Computed properties of La2Ni2Sn (Immm)

La2Ni2Sn was modelled from La2Pd2Sn (Immm) by replacing Pd by Ni.

The DFT code relaxed the cell in r2SCAN, with the DFT code's soft PAW datasets, plane waves to 500 eV, Gaussian smearing of 0.1 eV. A copy was also relaxed with PBEsol.

Computing times, on virtual CPUs of a shared AMD EPYC server
Method | k-points | One run
r2SCAN | 11×11×11 | 1.8 min on 1 CPU
PBEsol | 11×11×11 | 68 s on 1 CPU
r2SCAN+rVV10+SOC | 11×11×11 | 1.7 min on 2 CPUs
HSE06 | 9×9×9 | 42 s on 8 CPUs
HISS+SOC | 9×9×9 | 3.1 min on 16 CPUs
PBEsol+DMFT (w2dynamics) | 10×10×10 | not given
One run is the wall time to compute the 5-atom cell from scratch, at fixed geometry with those k-points, plus any analysis of its bands, orbitals and charges, which differs between methods. DMFT's k-points and times are for primitive cells, which can have fewer atoms, and one run covers its bands and all the iterations of its loop.

The properties listed below are for a state with no moment on Ni. The plasma energy is the unscreened one, from the bands' slopes on the Fermi surface, which was sampled on a fine grid of its own, and not on the k-mesh. It is not the plasmon's energy, which is shifted by transitions between bands. Among metals that have been measured, Drude fits to optical data mostly come within 10% of such values for simple and noble metals. They are up to about 40% lower for transition metals and their compounds, and lower still for strongly correlated ones. The mean over directions is a root mean square. The resistivity is only the part that phonons cause in a perfect, ordered crystal, by the Boltzmann equation with harmonic phonons and no thermal expansion. In tests, half of 74 compounds measured 1.1 to 2 times r2SCAN's value, or 1.2 to 2.1 times PBEsol's, in part from their defects. A quarter measured more, carbides often several times as much, and a few about a third less than was computed. The mean over directions is the inverse of the mean conductivity, and is near a polycrystal's value.

Property | Method and value
Formation energy (eV/atom) | r2SCAN gives −0.532, PBEsol gives −0.544
Volume per atom (Å³) | r2SCAN gives 22.26, PBEsol gives 21.37
Resistivity from phonons at 300 K (mean over directions), in μΩ cm | PBEsol gives 52.5
Drude plasma energy (mean over directions), in eV | r2SCAN gives 2.82, PBEsol gives 2.88

It has no band gap in r2SCAN, and the states at the Fermi level are mainly La d and Ni d. It has none in HSE06 or HISS+SOC either. Dynamical mean-field theory (PBEsol+DMFT in w2dynamics; U = 8.5 eV and J = 0.93 eV on Ni d; no 4f states) describes the paramagnet at 600 K. Such results depend on U and J. The paramagnet is a Fermi liquid. It has a mass enhancement of 1.2 and no large unscreened d moment.

At 0 K, r2SCAN finds an imaginary vibration in a supercell of 320 atoms, which may only come from too few k-points, though PBEsol finds no imaginary vibration in a supercell of 320 atoms.

The crystal is orthorhombic (Immm). Its primitive cell in POSCAR format:
La2Ni2Sn
1.0
-2.2245 2.8877 4.3319
2.2245 -2.8877 4.3319
2.2245 2.8877 -4.3319
Ni Sn La
2 1 2
Direct
0.2879 0 0.2879
0.7121 0 0.7121
0 0.5 0.5
0.2969 0.2969 0
0.7031 0.7031 0